Co3PO7 (R3m)

The starting structure is that of Ga3PO7 (R3m), with Ga replaced by Co.

Method
VASP relaxed the atoms and the lattice in PBE+U, with PBE PAW potentials (O, P, Co), a 520 eV cutoff, Gaussian smearing of 0.05 eV, U = 3.32 eV on Co d and 4×4×4 k-points along the computed cell's own vectors. r2SCAN was run once at that geometry, with no U, from the same starting spins. The spins are collinear and spin–orbit coupling is left out, so no moment has an orbital part. An atom's moment is the part within a sphere round it, so the atoms' moments needn't add up to the cell's. In a test, such moments on V to Ni lay typically 0.2 to 0.4 μB from measured ordered moments. In a test, a search of spin orders like the one below ended with antiparallel spins for three in four known antiferromagnets, and with parallel ones for seven in eight ferromagnets.

Computing times, on virtual CPUs of a shared Intel Xeon server
Method | k-points | Work | Runs | Total CPU time
PBE+U (VASP) | 4×4×4 | 1 cell of 22 atoms, relaxed | 30 | 8.9 h
r2SCAN (VASP) | 4×4×4 | 1 cell of 22 atoms, fixed geometry | 1 | 21 min
A total includes any relaxation, mostly from another method's geometry, and further runs for band edges, spin states, other properties or references, whose cells and meshes can differ.

A machine-learned potential finds that the relaxed structure, once disturbed, distorts and gains about 13 meV per atom or more. The PBE+U formation energy is against the pure elements, each relaxed by the same method but with no U on Co. It includes the fitted corrections of Wang et al. (2021) that the Materials Project uses: −0.687 eV for each O and −1.638 eV for each Co. In a test on known compounds, such values lay typically 0.05 eV per atom from measured enthalpies, and over 0.18 in one case of ten. It doesn't show whether the crystal is stable against other compounds.

Structure
The crystal is trigonal (R3m). Its 22-atom cell in POSCAR format:
Co3PO7
1.0
3.9726 2.2936 -4.575
0 4.5872 4.575
3.9726 -2.2936 4.575
O P Co
14 2 6
Direct
0.5166 0.8055 0.4834
0.8232 0.1768 0.5485
0.8232 0.5485 0.1768
0.5166 0.4834 0.8055
0.1945 0.4834 0.4834
0.5553 0.4447 0.4447
0.4515 0.1768 0.1768
0.0166 0.3055 0.9834
0.3232 0.6768 0.0485
0.3232 0.0485 0.6768
0.0166 0.9834 0.3055
0.6945 0.9834 0.9834
0.0553 0.9447 0.9447
0.9515 0.6768 0.6768
0.9379 0.0621 0.0621
0.4379 0.5621 0.5621
0.5076 0.0997 0.4924
0.5076 0.4924 0.0997
0.9003 0.4924 0.4924
0.0076 0.5997 0.9924
0.0076 0.9924 0.5997
0.4003 0.9924 0.9924

Spin moments in μB, in the same order of atoms:
PBE+U: 0.08 0.03 0.03 0.08 0.08 0.15 0.03 −0.08 −0.03 −0.03 −0.08 −0.08 −0.15 −0.03 −0.03 0.03 2.99 2.99 2.99 −2.99 −2.99 −2.99
r2SCAN: 0.09 0.01 0.01 0.09 0.09 0.16 0.01 −0.09 −0.01 −0.01 −0.09 −0.09 −0.16 −0.01 −0.02 0.02 2.91 2.91 2.91 −2.91 −2.91 −2.91

Results
Property | Method and value
Net spin moment of the 22-atom cell | PBE+U gives 0.00 μB, r2SCAN gives 0.00 μB
Formation energy | PBE+U gives −1.716 eV/atom
Volume | PBE+U gives 11.37 Å³ per atom

In PBE+U the state given has antiparallel spins that cancel, and a gap at the computed k-points. Its spins started with sizes of 4 μB on Co. The cell was doubled to hold this order. The crystal was first relaxed from a start with parallel spins, and two other patterns of signs were then tried at that geometry. The lower lay 208 meV per atom of Co below the first state, so it was relaxed in its turn and is the one given. The first had parallel spins, with a net moment of 24.00 μB for this cell. An order that wasn't tried may lie lower. The same was done from low starting moments on Co, which ended 120 meV per atom higher, with up to 1.8 μB on Co. The relaxation kept the symmetry of the atoms and their starting spins. Any distortions of under 0.02 Å were then averaged out.